Relaxed structures from a DFT study of Ag on B's site in BN (P63/mmc)

They can include metastable forms and reference structures, such as a clean host or a free molecule. Learned potentials proposed many of the starting structures, and made any amorphous part.

A periodic cell (1 Ag, 47 B and 48 N atoms, charge -1, net moment 1 μB), relaxed in HSE06:
96
Lattice="3.7508 -6.4965 6.5286 -7.5016 0 6.5286 -5.001 -8.662 0" pbc="T T T"
N -3.617 -7.981 1.444
N -0.004 -1.432 1.445
B -1.294 -0.701 1.376
B -2.461 -7.233 1.546
N -2.53 -1.461 1.529
N -2.478 -5.769 1.612
N -4.999 -5.634 1.634
B -3.733 -5.042 1.6
B -1.246 -5.044 1.62
N -3.749 -3.593 1.581
N -1.245 -3.6 1.59
B -2.504 -2.883 1.57
B -0.001 -2.86 1.552
Ag -5.098 -7.363 2.825
B -3.748 -12.272 4.884
N -5.001 -11.547 4.905
N -2.499 -11.548 4.887
B -7.505 -10.105 4.931
B -2.496 -10.109 4.926
N -8.751 -9.383 4.907
N -1.248 -9.383 4.903
B -8.759 -7.938 4.929
B -1.243 -7.94 4.92
N 0.003 -7.216 4.877
B 0.005 -5.772 4.878
N -1.249 -5.051 4.905
N 1.25 -5.049 4.851
B -6.252 -3.603 4.92
B -3.75 -3.604 4.932
B -1.249 -3.608 4.905
N -5 -2.886 4.905
N -2.5 -2.886 4.913
B -5.003 -1.44 4.889
B -5.001 -10.109 4.967
N -6.252 -9.387 4.992
N -3.748 -9.385 4.986
B -6.267 -7.944 5.025
B -3.734 -7.945 5.025
N -7.509 -7.214 4.996
N -2.493 -7.216 4.988
B -7.506 -5.771 4.971
B -5 -5.755 5.035
B -2.495 -5.772 4.964
N -6.252 -5.048 4.99
N -3.747 -5.049 4.992
N -5.001 -7.215 5.091
N -2.637 -14.483 7.724
B -3.789 -13.754 7.95
B -11.225 -9.373 7.983
N -3.772 -12.279 8.053
B -5 -11.559 8.13
B -2.521 -11.544 8.085
N -9.974 -10.126 8.061
N -2.519 -10.088 8.104
B -8.736 -9.387 8.113
B -1.258 -9.385 8.124
N -8.698 -7.945 8.113
B -0.019 -7.224 8.1
N -0.058 -5.785 8.097
N -6.251 -3.601 8.137
B -4.994 -2.891 8.124
N -6.26 -12.273 8.159
B -7.5 -11.553 8.169
N -7.489 -10.112 8.164
N -5.005 -10.109 8.168
B -6.246 -9.386 8.18
B -3.76 -9.379 8.152
N -6.236 -7.94 8.188
N -3.759 -7.936 8.184
N -1.27 -7.944 8.153
B -7.479 -7.213 8.163
B -5 -7.212 8.198
B -2.51 -7.22 8.182
N -7.491 -5.767 8.169
N -5.006 -5.77 8.191
N -2.521 -5.779 8.193
B -3.758 -5.053 8.194
B -1.275 -5.057 8.159
B -6.253 -5.04 8.175
N -3.748 -3.615 8.171
B -7.505 -14.433 11.415
N -8.749 -13.712 11.375
N -6.25 -13.712 11.416
B -8.75 -12.276 11.41
B -6.252 -12.271 11.423
N -7.5 -11.548 11.408
N -5 -11.548 11.437
B -7.499 -10.106 11.411
B -5 -10.104 11.411
N -6.249 -9.383 11.394
N -3.749 -9.383 11.402
B -6.246 -7.938 11.39
B -3.75 -7.936 11.394
N -4.999 -7.218 11.373
N -2.499 -7.217 11.394
B -4.996 -5.771 11.42

A periodic cell (1 Ag, 47 B and 48 N atoms, charge -2), relaxed in HSE06:
96
Lattice="3.7508 -6.4965 6.5286 -7.5016 0 6.5286 -5.001 -8.662 0" pbc="T T T"
B -1.264 -0.723 1.214
N 0.02 -1.437 1.369
B -3.746 -5.027 1.512
B 0.025 -2.865 1.537
N -3.609 -8.023 1.629
B -2.466 -7.249 1.597
N -2.47 -5.771 1.607
B -1.234 -5.055 1.632
N -3.708 -3.567 1.648
N -1.218 -3.602 1.611
N -2.471 -1.429 1.626
B -2.464 -2.867 1.653
Ag -5.295 -7.252 2.693
N -5.036 -11.528 4.87
N -2.529 -11.53 4.946
B -7.539 -10.087 4.896
B -5.032 -10.093 4.91
B -2.525 -10.098 4.921
N -8.783 -9.363 4.899
N -6.285 -9.369 4.93
N -3.781 -9.369 4.94
N -1.277 -9.365 4.9
B -8.794 -7.918 4.913
B -1.269 -7.921 4.93
N -7.538 -7.198 4.937
B -7.536 -5.753 4.92
B -2.529 -5.754 4.919
B -5.034 -5.745 4.95
N -6.284 -5.03 4.937
N -3.783 -5.032 4.932
N -1.284 -5.033 4.894
B -6.286 -3.585 4.89
B -3.785 -3.587 4.894
B -1.281 -3.59 4.877
N -5.033 -2.868 4.891
N -2.534 -2.868 4.882
B -5.042 -1.418 4.912
B -3.779 -12.266 4.963
B -6.296 -7.928 4.951
B -3.767 -7.931 4.954
N -5.033 -7.202 5
N -2.528 -7.198 4.955
N -0.026 -7.197 4.961
B -0.013 -5.743 4.969
N 1.211 -5.023 5.069
B 2.478 -5.762 5.552
N -2.712 -14.564 7.177
B -3.764 -13.737 7.718
N -3.732 -12.265 7.845
N -1.223 -12.124 7.817
B -2.446 -11.501 7.898
N -9.933 -10.146 8.03
B -11.182 -9.384 8.007
B -4.954 -11.552 8.054
N -7.452 -10.109 8.142
N -4.961 -10.1 8.141
N -2.486 -10.053 8.102
B -8.706 -9.388 8.095
N -8.674 -7.947 8.098
N 0.019 -5.762 8.147
N -6.22 -3.602 8.138
B -4.954 -2.901 8.114
N -6.213 -12.268 8.15
B -7.458 -11.549 8.165
B -6.207 -9.384 8.167
B -3.72 -9.357 8.163
B -1.217 -9.367 8.177
N -6.201 -7.938 8.188
N -3.719 -7.915 8.234
N -1.219 -7.922 8.244
B -7.453 -7.218 8.16
B -4.965 -7.202 8.231
B 0.031 -7.205 8.179
N -7.466 -5.771 8.182
N -4.971 -5.763 8.219
B -3.717 -5.05 8.236
B -6.225 -5.04 8.196
B -1.217 -5.046 8.208
N -3.703 -3.617 8.178
B -2.464 -7.205 8.257
N -2.47 -5.766 8.263
N -6.281 -13.692 11.436
B -6.284 -12.252 11.423
N -7.527 -11.531 11.41
N -5.027 -11.53 11.403
B -7.528 -10.093 11.401
B -5.031 -10.085 11.39
N -6.279 -9.367 11.385
N -3.78 -9.368 11.39
B -7.548 -14.405 11.54
B -6.261 -7.916 11.478
B -3.792 -7.916 11.484
N -2.53 -7.199 11.484
N -8.767 -13.691 11.642
B -8.776 -12.272 11.552
N -5.026 -7.217 11.575

A periodic cell (1 Ag, 47 B and 48 N atoms, charge -1, net moment 1 μB), relaxed in HSE06:
96
Lattice="3.7508 -6.4965 6.5286 -7.5016 0 6.5286 -5.001 -8.662 0" pbc="T T T"
B -1.281 -0.727 1.191
N 0.013 -1.425 1.363
N -3.595 -7.991 1.55
N -4.961 -5.639 1.492
B 0.028 -2.861 1.54
B -2.438 -7.213 1.591
N -2.451 -5.759 1.642
B -3.709 -5.027 1.586
B -1.212 -5.039 1.647
N -3.71 -3.579 1.626
N -1.214 -3.593 1.61
B -2.465 -2.87 1.625
N -2.482 -1.438 1.583
Ag -5.244 -7.35 2.643
N -5.036 -11.527 4.882
B -7.542 -10.088 4.898
B -5.032 -10.093 4.92
B -2.524 -10.097 4.928
N -8.785 -9.363 4.895
N -6.287 -9.369 4.933
N -3.781 -9.368 4.945
N -1.278 -9.363 4.901
B -8.794 -7.919 4.904
B -1.268 -7.919 4.935
N -7.537 -7.197 4.935
B -7.539 -5.752 4.915
B -2.527 -5.753 4.933
N -6.284 -5.033 4.928
N -3.783 -5.032 4.943
N -1.284 -5.031 4.901
B -6.287 -3.585 4.884
B -3.787 -3.586 4.902
B -1.283 -3.589 4.887
N -5.035 -2.867 4.889
N -2.537 -2.867 4.887
B -5.043 -1.417 4.903
B -3.781 -12.264 4.968
N -2.528 -11.53 4.956
B -6.3 -7.93 4.969
B -3.766 -7.931 4.973
N -5.036 -7.201 4.984
N -2.529 -7.199 4.963
N -0.026 -7.197 4.961
B -5.033 -5.74 4.964
B -0.016 -5.744 4.974
N 1.209 -5.021 5.076
B 2.476 -5.759 5.531
N -2.698 -14.55 7.2
B -3.779 -13.752 7.726
N -3.727 -12.286 7.898
B -2.473 -11.528 7.97
B -11.205 -9.384 7.975
B -4.96 -11.557 8.072
N -9.95 -10.119 8.053
N -4.967 -10.107 8.141
N -2.482 -10.076 8.081
B -8.709 -9.379 8.114
B -3.725 -9.37 8.143
N -8.68 -7.936 8.12
B 0.017 -7.217 8.141
N 0.004 -5.775 8.12
N -6.22 -3.591 8.148
B -4.96 -2.887 8.13
N -6.219 -12.267 8.151
B -7.465 -11.546 8.172
N -7.46 -10.105 8.156
B -6.212 -9.382 8.173
B -1.22 -9.375 8.152
N -6.203 -7.936 8.191
N -3.723 -7.928 8.209
N -1.23 -7.933 8.21
B -7.448 -7.21 8.175
B -4.965 -7.202 8.223
B -2.473 -7.21 8.23
N -7.461 -5.765 8.191
N -4.972 -5.76 8.217
N -2.475 -5.769 8.246
B -6.22 -5.034 8.201
B -3.72 -5.048 8.232
B -1.227 -5.048 8.195
N -3.712 -3.609 8.187
N -6.281 -13.692 11.426
B -6.284 -12.252 11.414
N -7.528 -11.529 11.408
N -5.029 -11.53 11.398
B -7.528 -10.089 11.398
B -5.031 -10.084 11.384
N -6.279 -9.366 11.38
N -3.78 -9.368 11.383
B -7.548 -14.404 11.525
B -8.776 -12.271 11.525
B -6.263 -7.915 11.475
B -3.792 -7.915 11.475
N -2.531 -7.196 11.476
N -8.768 -13.687 11.64
N -5.026 -7.215 11.579

A periodic cell (1 Ag, 47 B and 48 N atoms, charge +2), relaxed in HSE06:
96
Lattice="3.7508 -6.4965 6.5286 -7.5016 0 6.5286 -5.001 -8.662 0" pbc="T T T"
B -1.252 -0.766 1.514
B -3.753 -9.429 1.622
N -1.244 -3.613 1.641
B 0.006 -2.905 1.6
N -2.51 -1.45 1.645
N -0.002 -1.456 1.551
N -3.627 -8.007 1.742
B -2.444 -7.204 1.738
N -2.489 -5.768 1.72
B -1.228 -5.05 1.66
B -2.484 -2.89 1.694
B -3.709 -5.016 1.845
N -3.742 -3.588 1.787
N -4.997 -5.645 1.976
B -3.763 -12.274 4.82
N -2.505 -11.55 4.828
N 1.244 -5.057 4.786
N -4.999 -11.55 4.873
B -7.496 -10.109 4.908
B -5.001 -10.103 4.901
B -2.506 -10.095 4.885
N -8.749 -9.386 4.887
N -6.249 -9.384 4.909
N -3.75 -9.383 4.909
N -1.252 -9.386 4.906
B -8.739 -7.947 4.878
B -6.246 -7.94 4.923
B -3.753 -7.937 4.93
B -1.254 -7.937 4.91
N -7.5 -7.22 4.902
N -5.001 -7.218 4.949
N -2.5 -7.219 4.926
N -0.002 -7.22 4.877
B -7.498 -5.778 4.91
B -5.001 -5.778 4.939
B -2.502 -5.775 4.929
B -0.011 -5.778 4.851
N -6.253 -5.054 4.928
N -3.75 -5.052 4.938
N -1.252 -5.053 4.898
B -6.252 -3.613 4.909
B -3.749 -3.611 4.928
B -1.252 -3.61 4.898
N -5.001 -2.891 4.908
N -2.499 -2.888 4.917
B -4.993 -1.454 4.87
Ag -1.117 -13.475 7.034
N -2.68 -14.529 7.771
B -3.8 -13.696 8.101
B -6.246 -5.06 8.149
N -6.25 -3.617 8.145
N -6.257 -12.274 8.156
N -3.758 -12.268 8.178
B -7.506 -11.553 8.158
B -5.018 -11.543 8.174
N -9.993 -10.118 8.174
N -7.502 -10.112 8.173
N -5.005 -10.108 8.195
B -8.741 -9.394 8.195
B -6.254 -9.386 8.177
B -3.766 -9.377 8.222
N -8.728 -7.95 8.237
N -6.247 -7.946 8.173
N -3.754 -7.941 8.187
N -1.256 -7.942 8.219
B -7.482 -7.218 8.193
B -5.001 -7.222 8.162
B -2.508 -7.221 8.187
B -0.012 -7.227 8.188
N -7.496 -5.778 8.167
N -5.001 -5.78 8.155
N -2.508 -5.78 8.172
N -0.02 -5.783 8.189
B -3.756 -5.059 8.15
B -1.269 -5.05 8.166
N -3.752 -3.615 8.17
B -5.001 -2.904 8.162
B -2.539 -11.524 8.312
N -2.506 -10.093 8.284
B -1.253 -9.375 8.282
B -7.477 -14.465 11.298
N -8.756 -13.727 11.335
B -8.76 -12.247 11.293
B -3.755 -7.95 11.346
N -5.007 -7.227 11.315
N -2.498 -7.229 11.339
B -5.036 -5.799 11.28
N -6.251 -13.721 11.372
B -6.242 -12.273 11.384
N -7.506 -11.556 11.391
N -5.005 -11.553 11.418
B -7.504 -10.098 11.417
B -5.003 -10.107 11.412
N -6.255 -9.389 11.413
N -3.753 -9.386 11.405
B -6.261 -7.948 11.375

A periodic cell (1 Ag, 47 B and 48 N atoms, charge -4), relaxed in HSE06:
96
Lattice="3.7508 -6.4965 6.5286 -7.5016 0 6.5286 -5.001 -8.662 0" pbc="T T T"
N -2.486 -5.8 1.367
N 0.025 -1.442 1.372
B -1.265 -0.706 1.445
N -6.329 -8.001 1.512
B -3.767 -5.051 1.454
B -1.247 -5.074 1.486
N -3.73 -3.592 1.485
N -1.236 -3.618 1.524
B -2.494 -2.891 1.495
B 0.013 -2.874 1.518
N -2.51 -1.468 1.499
N -4.981 -5.681 1.553
Ag -5.035 -7.216 3.11
B -3.749 -12.273 4.927
N -5.002 -11.558 4.938
N -2.511 -11.54 4.926
B -2.532 -10.088 4.935
N -1.264 -9.375 4.892
B -1.281 -7.925 4.905
N -0.008 -7.214 4.872
B -7.498 -5.777 4.937
B 0.008 -5.771 4.891
N 1.256 -5.053 4.898
N -1.239 -5.048 4.912
B -6.242 -3.64 4.88
B -3.751 -3.629 4.939
B -1.248 -3.609 4.928
N -4.996 -2.898 4.893
N -2.498 -2.889 4.936
B -7.492 -10.093 4.98
B -5.002 -10.111 5.008
N -8.748 -9.38 4.988
N -6.241 -9.389 5.044
N -3.776 -9.376 4.996
B -8.738 -7.919 4.996
B -3.879 -7.867 4.982
N -7.475 -7.211 4.976
N -2.517 -7.202 4.978
B -4.984 -5.883 5.042
B -2.493 -5.774 4.983
N -6.242 -5.076 4.954
N -3.738 -5.062 5.019
B -5.011 -1.443 4.962
B -6.15 -7.9 5.052
N -5.009 -7.208 5.878
N -11.007 -8.086 7.177
B -4.998 -7.217 7.524
B -9.966 -7.267 7.746
B -11.196 -9.391 7.752
N -6.254 -7.955 8
N -3.738 -7.939 7.974
N -4.999 -5.758 7.992
B -3.74 -13.75 8.09
N -3.747 -12.273 8.135
B -2.459 -11.542 8.1
N -4.993 -10.107 8.109
N -2.503 -10.081 8.092
B -6.24 -9.374 8.12
B -3.742 -9.359 8.057
B -1.243 -9.386 8.077
N -8.734 -7.951 8.147
N -1.25 -7.943 8.121
B -7.479 -7.236 8.086
B -2.511 -7.23 8.072
B -0.002 -7.225 8.087
N -7.489 -5.781 8.052
N -2.513 -5.777 8.107
N -0.031 -5.784 8.098
B -6.232 -5.057 8.07
B -3.768 -5.061 8.125
B -1.265 -5.065 8.144
N -6.245 -3.607 8.143
N -6.249 -12.277 8.188
B -7.493 -11.555 8.239
B -4.98 -11.556 8.153
N -9.988 -10.117 8.166
N -7.49 -10.113 8.238
B -8.738 -9.391 8.181
N -3.745 -3.612 8.245
B -4.994 -2.89 8.209
N -5.001 -11.545 11.39
B -7.515 -10.106 11.416
B -5 -10.108 11.361
N -6.256 -9.381 11.369
N -3.744 -9.398 11.359
B -6.249 -7.933 11.398
B -6.251 -12.281 11.483
N -7.508 -11.545 11.475
B -3.735 -7.943 11.457
N -4.999 -7.221 11.46
B -4.978 -5.764 11.541
N -6.229 -13.699 11.588
B -8.762 -12.286 11.558
N -2.501 -7.241 11.576
N -8.76 -13.706 11.669
B -7.485 -14.445 12.103

A periodic cell (1 Ag, 47 B and 48 N atoms, charge -3, net moment 1 μB), relaxed in HSE06:
96
Lattice="3.7508 -6.4965 6.5286 -7.5016 0 6.5286 -5.001 -8.662 0" pbc="T T T"
N -2.501 -5.788 1.339
N 0.009 -1.446 1.287
B -2.51 -2.884 1.434
B -1.28 -0.709 1.413
B -1.271 -5.064 1.47
B -3.776 -5.035 1.503
N -1.25 -3.611 1.474
B 0 -2.867 1.451
N -6.324 -8.008 1.57
N -4.968 -5.66 1.779
Ag -4.439 -7.606 2.669
B -3.763 -7.935 4.795
N -2.51 -11.549 4.948
B -7.513 -10.092 4.932
N -8.761 -9.378 4.924
N -1.259 -9.379 4.911
B -8.771 -7.921 4.924
B -1.257 -7.93 4.931
N -7.508 -7.209 4.936
N 0 -7.212 4.906
B -7.509 -5.768 4.897
B 0 -5.768 4.919
N -6.259 -5.045 4.94
N -1.253 -5.045 4.932
N 1.243 -5.046 4.92
B -6.258 -3.605 4.865
B -3.759 -3.61 4.904
B -1.258 -3.603 4.933
N -5.004 -2.89 4.861
N -2.509 -2.881 4.915
B -5.025 -1.435 4.899
B -3.755 -12.269 4.951
N -5.011 -11.548 4.957
B -5.002 -10.103 4.993
B -2.516 -10.107 4.957
N -6.259 -9.378 4.99
N -3.759 -9.397 5.006
B -6.263 -7.927 5.013
N -2.49 -7.206 4.982
B -5.014 -5.77 5.005
B -2.501 -5.778 4.967
N -3.755 -5.05 4.971
N -5.023 -7.203 5.11
N -10.976 -8.095 7.036
B -11.205 -9.363 7.736
B -9.996 -7.27 7.741
N 0.003 -10.076 7.973
N 1.226 -7.961 7.967
N -9.986 -10.119 8.099
N -2.513 -10.079 8.135
B -8.743 -9.39 8.139
B -1.255 -9.375 8.077
N -8.735 -7.949 8.108
N -1.264 -7.93 8.116
B -0.007 -7.216 8.072
N -7.505 -5.775 8.111
N -0.03 -5.775 8.131
N -6.254 -3.609 8.106
B -3.727 -13.753 8.164
N -6.248 -12.273 8.223
N -3.74 -12.277 8.243
B -7.494 -11.556 8.234
B -4.974 -11.563 8.23
B -2.453 -11.547 8.232
N -7.492 -10.113 8.225
N -4.998 -10.106 8.223
B -6.244 -9.389 8.229
B -3.749 -9.374 8.178
N -6.251 -7.942 8.227
N -3.762 -7.929 8.199
B -7.506 -7.222 8.168
B -5.006 -7.212 8.214
B -2.509 -7.213 8.177
N -5.01 -5.768 8.22
N -2.516 -5.771 8.199
B -3.757 -5.051 8.231
B -1.259 -5.058 8.196
B -6.262 -5.048 8.157
N -3.751 -3.609 8.231
B -5.002 -2.882 8.166
B -6.258 -12.28 11.436
N -5.005 -11.541 11.37
B -7.513 -10.108 11.427
B -5.006 -10.102 11.364
N -6.258 -9.379 11.382
N -3.756 -9.384 11.351
B -6.247 -7.931 11.421
B -3.742 -7.931 11.425
N -5.004 -7.212 11.445
N -6.244 -13.697 11.483
B -8.761 -12.29 11.536
N -7.511 -11.545 11.457
N -2.509 -7.233 11.479
B -4.988 -5.758 11.531
N -8.766 -13.707 11.624
B -7.479 -14.448 12.016

A periodic cell (1 Ag, 47 B and 48 N atoms, charge +2, net moment 2 μB), relaxed in HSE06:
96
Lattice="3.7508 -6.4965 6.5286 -7.5016 0 6.5286 -5.001 -8.662 0" pbc="T T T"
B -3.718 -5.04 1.417
N -2.484 -5.771 1.526
N -3.749 -3.605 1.457
B -2.497 -2.893 1.528
B -2.44 -7.206 1.599
B -1.236 -5.047 1.572
N -1.246 -3.608 1.569
B 0.004 -2.893 1.607
N -2.514 -1.457 1.565
N 0.001 -1.44 1.626
B -1.262 -0.754 1.621
B -3.737 -9.415 1.666
N -6.411 -8.003 1.741
N -3.592 -8.004 1.837
Ag -5.027 -6.857 2.869
B -3.75 -12.274 4.876
N -5.002 -11.552 4.903
N -2.499 -11.553 4.867
B -7.509 -10.113 4.94
B -2.495 -10.114 4.903
N -8.754 -9.387 4.918
N -1.248 -9.387 4.879
B -8.76 -7.947 4.935
B -1.24 -7.946 4.911
N 0.003 -7.22 4.87
B 0.005 -5.778 4.882
N -1.25 -5.056 4.912
N 1.251 -5.053 4.866
B -6.255 -3.602 4.922
B -3.749 -3.603 4.942
B -1.252 -3.612 4.91
N -5.001 -2.892 4.912
N -2.502 -2.891 4.916
B -5.004 -1.444 4.895
B -5 -10.115 4.965
N -6.254 -9.393 4.997
N -3.748 -9.392 4.976
B -3.72 -7.965 5.041
N -7.507 -7.222 5.003
N -5.002 -7.231 5.045
N -2.494 -7.223 4.991
B -7.514 -5.778 4.973
B -2.489 -5.78 4.98
N -6.253 -5.056 4.99
N -3.749 -5.056 5.004
B -6.282 -7.966 5.054
B -5 -5.752 5.082
N -1.253 -12.171 7.829
B -2.54 -11.532 7.941
N -3.775 -12.267 8.033
N -2.513 -10.1 8
B -1.256 -9.387 8.017
B -3.816 -13.702 8.075
N -6.264 -12.276 8.129
B -5.023 -11.546 8.09
N -9.99 -10.121 8.149
N -7.501 -10.113 8.148
N -5.009 -10.108 8.109
B -8.74 -9.395 8.142
B -6.253 -9.387 8.141
B -3.764 -9.383 8.081
N -8.718 -7.947 8.11
N -6.243 -7.944 8.15
N -3.756 -7.945 8.129
N -1.261 -7.949 8.087
B -7.477 -7.216 8.139
B -2.51 -7.222 8.125
B -0.016 -7.232 8.088
N -7.496 -5.775 8.149
N -2.515 -5.783 8.149
N -0.038 -5.785 8.074
B -1.28 -5.054 8.117
B -7.51 -11.557 8.152
B -4.999 -7.22 8.166
N -5.005 -5.778 8.171
B -6.248 -5.053 8.172
B -3.756 -5.058 8.172
N -6.253 -3.611 8.164
N -3.755 -3.618 8.166
B -4.999 -2.9 8.165
B -7.504 -14.439 11.397
N -8.752 -13.718 11.381
N -6.251 -13.718 11.418
B -8.749 -12.276 11.388
B -6.254 -12.275 11.403
N -7.499 -11.55 11.378
N -5 -11.552 11.423
B -7.497 -10.108 11.379
B -5 -10.105 11.396
N -6.248 -9.386 11.373
N -3.749 -9.385 11.404
B -6.248 -7.942 11.38
B -3.751 -7.94 11.391
N -4.999 -7.22 11.383
N -2.5 -7.22 11.403
B -5.002 -5.776 11.385

A periodic cell (48 B and 48 N atoms), relaxed in DD-RSH-CAM:
96
Lattice="3.7508 -6.4965 6.5286 -7.5016 0 6.5286 -5.001 -8.662 0" pbc="T T T"
B -3.751 -9.384 1.632
N -6.251 -7.94 1.632
N -3.751 -7.94 1.632
B -5.001 -7.218 1.632
B -2.501 -7.218 1.632
N -5.001 -5.775 1.632
N -2.501 -5.775 1.632
B -3.751 -5.053 1.632
B -1.25 -5.053 1.632
N -3.751 -3.609 1.632
N -1.25 -3.609 1.632
B -2.501 -2.887 1.632
B 0 -2.887 1.632
N -2.5 -1.444 1.632
N 0 -1.444 1.632
B -1.25 -0.722 1.632
B -3.751 -12.271 4.896
N -5.001 -11.549 4.896
N -2.5 -11.549 4.896
B -7.502 -10.106 4.896
B -5.001 -10.106 4.896
B -2.5 -10.106 4.896
N -8.752 -9.384 4.896
N -6.251 -9.384 4.896
N -3.751 -9.384 4.896
N -1.25 -9.384 4.896
B -8.752 -7.94 4.896
B -6.251 -7.94 4.896
B -3.751 -7.94 4.896
B -1.25 -7.94 4.896
N -7.502 -7.218 4.896
N -5.001 -7.218 4.896
N -2.501 -7.218 4.896
N 0 -7.218 4.896
B -7.502 -5.775 4.896
B -5.001 -5.775 4.896
B -2.5 -5.775 4.896
B 0 -5.775 4.896
N -6.251 -5.053 4.896
N -3.751 -5.053 4.896
N -1.25 -5.053 4.896
N 1.25 -5.053 4.896
B -6.251 -3.609 4.896
B -3.751 -3.609 4.896
B -1.25 -3.609 4.896
N -5.001 -2.887 4.896
N -2.5 -2.887 4.896
B -5.001 -1.444 4.896
B -3.751 -13.715 8.161
N -6.251 -12.271 8.161
N -3.751 -12.271 8.161
B -7.502 -11.549 8.161
B -5.001 -11.549 8.161
B -2.5 -11.549 8.161
N -10.002 -10.106 8.161
N -7.502 -10.106 8.161
N -5.001 -10.106 8.161
N -2.5 -10.106 8.161
B -8.752 -9.384 8.161
B -6.251 -9.384 8.161
B -3.751 -9.384 8.161
B -1.25 -9.384 8.161
N -8.752 -7.94 8.161
N -6.251 -7.94 8.161
N -3.751 -7.94 8.161
N -1.25 -7.94 8.161
B -7.502 -7.218 8.161
B -5.001 -7.218 8.161
B -2.5 -7.218 8.161
B 0 -7.218 8.161
N -7.502 -5.775 8.161
N -5.001 -5.775 8.161
N -2.5 -5.775 8.161
N 0 -5.775 8.161
B -6.251 -5.053 8.161
B -3.751 -5.053 8.161
B -1.25 -5.053 8.161
N -6.251 -3.609 8.161
N -3.751 -3.609 8.161
B -5.001 -2.887 8.161
B -7.502 -14.437 11.425
N -8.752 -13.715 11.425
N -6.251 -13.715 11.425
B -8.752 -12.271 11.425
B -6.251 -12.271 11.425
N -7.502 -11.549 11.425
N -5.001 -11.549 11.425
B -7.502 -10.106 11.425
B -5.001 -10.106 11.425
N -6.251 -9.384 11.425
N -3.751 -9.384 11.425
B -6.251 -7.94 11.425
B -3.751 -7.94 11.425
N -5.001 -7.218 11.425
N -2.5 -7.218 11.425
B -5.001 -5.775 11.425

A periodic cell (1 Ag, 47 B and 48 N atoms, net moment 2 μB), relaxed in DD-RSH-CAM:
96
Lattice="3.7508 -6.4965 6.5286 -7.5016 0 6.5286 -5.001 -8.662 0" pbc="T T T"
B -3.733 -9.419 1.518
N -3.617 -8.02 1.499
B -2.465 -7.219 1.534
B -3.741 -5.033 1.506
N -3.748 -3.591 1.545
N -2.515 -1.456 1.528
N -0.002 -1.455 1.532
B -1.265 -0.742 1.467
N -2.494 -5.772 1.556
B -1.249 -5.053 1.595
N -1.252 -3.611 1.583
B -2.504 -2.886 1.556
B -0.002 -2.892 1.584
Ag -5.06 -7.226 2.836
B -3.748 -12.272 4.886
N -5.001 -11.549 4.916
N -2.5 -11.549 4.882
B -7.506 -10.108 4.947
B -2.495 -10.11 4.92
N -8.752 -9.384 4.925
N -1.249 -9.383 4.902
B -8.759 -7.941 4.933
B -1.243 -7.942 4.92
N 0.002 -7.217 4.882
B 0.004 -5.773 4.885
N -1.25 -5.052 4.914
N 1.251 -5.051 4.865
B -6.253 -3.604 4.933
B -3.751 -3.605 4.946
B -1.25 -3.608 4.916
N -5 -2.888 4.923
N -2.501 -2.887 4.929
B -5.004 -1.442 4.901
B -5 -10.111 4.974
N -6.252 -9.386 5.006
N -3.749 -9.386 4.992
N -7.504 -7.218 5.002
N -2.496 -7.217 4.99
B -7.507 -5.772 4.974
B -2.495 -5.772 4.971
N -6.253 -5.05 5
N -3.749 -5.051 5.002
B -6.27 -7.951 5.071
B -3.731 -7.951 5.055
N -5 -7.219 5.095
B -5.001 -5.754 5.065
N -2.63 -14.502 7.902
B -3.789 -13.711 7.999
N -1.259 -12.126 7.973
B -2.524 -11.518 8.027
N -6.259 -12.27 8.142
N -3.768 -12.262 8.06
B -5.01 -11.545 8.124
N -9.982 -10.135 8.094
N -5.006 -10.101 8.149
N -2.518 -10.076 8.083
B -8.741 -9.393 8.124
B -3.761 -9.369 8.136
B -1.255 -9.374 8.095
N -8.72 -7.947 8.108
N -1.259 -7.935 8.119
B -7.488 -7.219 8.15
B -0.01 -7.217 8.083
N -0.033 -5.774 8.068
B -1.268 -5.051 8.127
N -6.252 -3.614 8.145
B -4.994 -2.904 8.137
B -7.504 -11.552 8.159
N -7.494 -10.111 8.158
B -6.25 -9.383 8.166
N -6.243 -7.938 8.169
N -3.756 -7.93 8.162
B -5.001 -7.213 8.181
B -2.505 -7.214 8.151
N -7.5 -5.775 8.154
N -5.008 -5.773 8.174
N -2.512 -5.774 8.158
B -6.256 -5.052 8.166
B -3.756 -5.058 8.174
N -3.749 -3.62 8.162
B -7.505 -14.435 11.407
N -8.75 -13.714 11.372
N -6.25 -13.714 11.418
B -8.75 -12.275 11.403
B -6.253 -12.271 11.417
N -7.5 -11.548 11.396
N -4.999 -11.549 11.439
B -7.499 -10.107 11.404
B -5.001 -10.105 11.415
N -6.249 -9.383 11.396
N -3.75 -9.384 11.418
B -6.247 -7.939 11.395
B -3.75 -7.939 11.4
N -4.999 -7.219 11.384
N -2.499 -7.218 11.402
B -4.997 -5.773 11.394
